Relaxed structures: H4FeMnO4

Sheets with different numbers of (100) layers were taken from layered H4FeMnO4, stacked as in the bulk. Indices refer to the conventional cell of the ordered crystal (P2/m). On the hexagonal axes of the simpler crystal in which Fe and Mn aren't told apart, (100) is of the type {0001}. Each sheet stands free in vacuum, and its atoms and in-plane lattice relaxed.

A sheet of H4FeMnO4 (P2/m), 1 layer, spin-polarized, not the ground state, relaxed in rVV10:
10
Lattice="3.2969 0 0 0 5.7364 0 0 0 17.0687" pbc="T T F"
H 0 1.996 6.525
H 1.648 4.69 6.507
O 0 1.94 7.494
O 1.648 4.748 7.476
Mn 0 0 8.534
Fe 1.648 2.868 8.534
O 1.648 0.988 9.593
O 0 3.796 9.575
H 0 3.74 10.543
H 1.648 1.046 10.562

A sheet of H4FeMnO4 (P2/m), 2 layers, spin-polarized, not the ground state, relaxed in rVV10:
20
Lattice="3.3073 0 0 0 5.751 0 0 0 21.6526" pbc="T T F"
H 0 2.021 6.526
H 1.654 4.676 6.49
O 0 1.951 7.493
O 1.654 4.754 7.457
Fe 1.654 2.876 8.538
Mn 0 5.75 8.499
O 1.654 0.981 9.578
O 0 3.818 9.574
H 0 3.798 10.549
H 1.654 1.002 10.554
H 0 1.953 11.103
H 1.654 4.75 11.099
O 0 1.933 12.079
O 1.654 4.771 12.075
Fe 1.654 2.875 13.115
Mn 0 0.001 13.153
O 1.654 0.997 14.195
O 0 3.8 14.16
H 0 3.731 15.127
H 1.654 1.075 15.163
